Tetragonal CaY2SnC from first principles

CaY2SnC was modelled from CaY2SnN (P4/mmm) by replacing N by C.

How was it computed?
r2SCAN: meta-GGA DFT (our DFT code), gave the structure
PBEsol: plane-wave DFT (our DFT code), relaxed for itself

Computing times, on virtual CPUs of a shared AMD EPYC server
Method | k-points | One run
r2SCAN (our DFT code) | 8×8×8 | 41 s on 1 CPU
PBEsol (our DFT code) | 8×8×8 | 24 s on 1 CPU
rSCAN (VASP) | 8×8×8 | not given
HSE06 (our DFT code) | 7×7×7 | 29 s on 4 CPUs
One run is the wall time to compute the 5-atom cell from scratch, at fixed geometry with those k-points, plus any analysis of its bands, orbitals and charges, which differs between methods.

The formation energy's elemental references include diamond-cubic C. The plasma energy is the unscreened one, from the bands' slopes on the Fermi surface, which was sampled on a fine grid of its own, and not on the k-mesh. It is not the plasmon's energy, which is shifted by transitions between bands. Among metals that have been measured, Drude fits to optical data mostly come within 10% of such values for simple and noble metals. They are up to about 40% lower for transition metals and their compounds, and lower still for strongly correlated ones. The mean over directions is a root mean square. The product ρλ of resistivity and mean free path follows from the Fermi surface alone, which was sampled on a fine grid of its own, and not on the k-mesh. It assumes one mean free path λ for all electrons, and gives neither ρ nor λ by itself. The smaller it is, the less resistivity a thin film's or wire's surfaces add. As a guide to real films it is rough: among metals that have been measured, fits to resistivity against thickness match it for some, and are larger for most, at times tenfold. The mean over directions is a harmonic one.

Where are the atoms?
The crystal is tetragonal (P4/mmm). Its primitive cell in POSCAR format:
CaY2SnC
1.0
4.9064 0 0
0 4.9064 0
0 0 4.9362
C Ca Y Sn
1 1 2 1
Direct
0 0 0.5
0 0 0
0 0.5 0.5
0.5 0 0.5
0.5 0.5 0

What does the calculation predict?
Method | Formation energy (eV/atom) | Volume per atom (Å³) | Drude plasma energy (mean over directions), in eV | Resistivity times mean free path, ρλ (mean over directions), in 10⁻¹⁶ Ω m²
r2SCAN | −0.728 | 23.77 | 1.59 | 101.5
PBEsol | −0.615 | 23.02 | 1.53 | 95.9

It has no band gap in r2SCAN. It has none in HSE06 either.

What is known of its stability?
At 0 K, r2SCAN finds no imaginary vibration in a supercell of 135 atoms.